Relaxed structures: ZnO

Biaxial strain was applied to ZnO in the (0001) plane. Positive strain is tensile. The atoms and the rest of the lattice relaxed, so that the only stress is the imposed one.

ZnO (P63mc), relaxed in PW91 (VASP):
{"group": "P6_3mc", "cell": {"a": 3.281, "c": 5.298}, "sites": [["O", "2b", "1/3", "2/3", 0.3796], ["Zn", "2b", "1/3", "2/3", 0.0007]]}

ZnO (P63mc), -0.5% biaxial strain in the (0001) plane, relaxed in PW91 (VASP):
{"group": "P6_3mc", "cell": {"a": 3.264, "c": 5.323}, "sites": [["O", "2b", "1/3", "2/3", 0.3784], ["Zn", "2b", "1/3", "2/3", 0.0019]]}

ZnO (P63mc), -0.5% biaxial strain in the (0001) plane, relaxed in RPBE (SIESTA):
{"group": "P6_3mc", "cell": {"a": 3.296, "c": 5.36}, "sites": [["O", "2b", "1/3", "2/3", 0.3788], ["Zn", "2b", "1/3", "2/3", 0.0015]]}

ZnO (P63mc), -1% biaxial strain in the (0001) plane, relaxed in PW91 (VASP):
{"group": "P6_3mc", "cell": {"a": 3.248, "c": 5.347}, "sites": [["O", "2b", "1/3", "2/3", 0.3772], ["Zn", "2b", "1/3", "2/3", 0.0031]]}

ZnO (P63mc), -1% biaxial strain in the (0001) plane, relaxed in RPBE (SIESTA):
{"group": "P6_3mc", "cell": {"a": 3.28, "c": 5.385}, "sites": [["O", "2b", "1/3", "2/3", 0.3776], ["Zn", "2b", "1/3", "2/3", 0.0027]]}

ZnO (P63mc), -1.5% biaxial strain in the (0001) plane, relaxed in PBEsol (Quantum ESPRESSO):
{"group": "P6_3mc", "cell": {"a": 3.183, "c": 5.294}, "sites": [["O", "2b", "1/3", "2/3", 0.3757], ["Zn", "2b", "1/3", "2/3", 0.0046]]}

ZnO (P63mc), -1.5% biaxial strain in the (0001) plane, relaxed in PW91 (VASP):
{"group": "P6_3mc", "cell": {"a": 3.232, "c": 5.371}, "sites": [["O", "2b", "1/3", "2/3", 0.3761], ["Zn", "2b", "1/3", "2/3", 0.0042]]}

ZnO (P63mc), -1.5% biaxial strain in the (0001) plane, relaxed in RPBE (SIESTA):
{"group": "P6_3mc", "cell": {"a": 3.263, "c": 5.408}, "sites": [["O", "2b", "1/3", "2/3", 0.3767], ["Zn", "2b", "1/3", "2/3", 0.0037]]}

ZnO (P63mc), -1.5% biaxial strain in the (0001) plane, other dimensions held, relaxed in PBEsol (Quantum ESPRESSO):
{"group": "P6_3mc", "cell": {"a": 3.183, "c": 5.216}, "sites": [["O", "2b", "1/3", "2/3", 0.3775], ["Zn", "2b", "1/3", "2/3", 0.0028]]}

ZnO (P63mc), -1.5% biaxial strain in the (0001) plane, other dimensions held, relaxed in PW91 (VASP):
{"group": "P6_3mc", "cell": {"a": 3.232, "c": 5.298}, "sites": [["O", "2b", "1/3", "2/3", 0.3776], ["Zn", "2b", "1/3", "2/3", 0.0027]]}

ZnO (P63mc), -1.5% biaxial strain in the (0001) plane, other dimensions held, relaxed in RPBE (SIESTA):
{"group": "P6_3mc", "cell": {"a": 3.263, "c": 5.335}, "sites": [["O", "2b", "1/3", "2/3", 0.3781], ["Zn", "2b", "1/3", "2/3", 0.0022]]}
